Relaxed structures: TiO2

The amount of In in TiO2 was varied, by putting it in place of one Ti atom in cells of 24 and 12 atoms. In each cell the atoms and the lattice relaxed.

In substituting for Ti in TiO2 (P42/mnm), 12.5% In, relaxed in PBEsol (VASP):
{"group": "Immm", "cell": {"a": 6.549, "b": 6.567, "c": 11.949}, "sites": [["In", "2b", 0, 0.5, 0.5], ["O", "4g", 0, 0.1937, 0], ["O", "4h", 0, 0.1844, 0.5], ["O", "8l", 0, 0.1972, 0.2519], ["O", "8m", 0.1951, 0.5, 0.1224], ["O", "8m", 0.2076, 0.5, 0.3601], ["Ti", "2d", 0, 0.5, 0], ["Ti", "4i", 0, 0, 0.1261], ["Ti", "4i", 0, 0, 0.3759], ["Ti", "4j", 0, 0.5, 0.2466]]}

In substituting for Ti in TiO2 (P42/mnm), 25% In, spin-polarized, relaxed in PBEsol (VASP):
{"group": "Immm", "cell": {"a": 6.083, "b": 6.574, "c": 6.647}, "sites": [["In", "2c", 0, 0, 0.5], ["O", "4i", 0, 0, 0.1841], ["O", "4j", 0, 0.5, 0.3069], ["O", "8n", 0.2266, 0.2939, 0], ["Ti", "2d", 0, 0.5, 0], ["Ti", "4e", 0.2476, 0.5, 0.5]]}
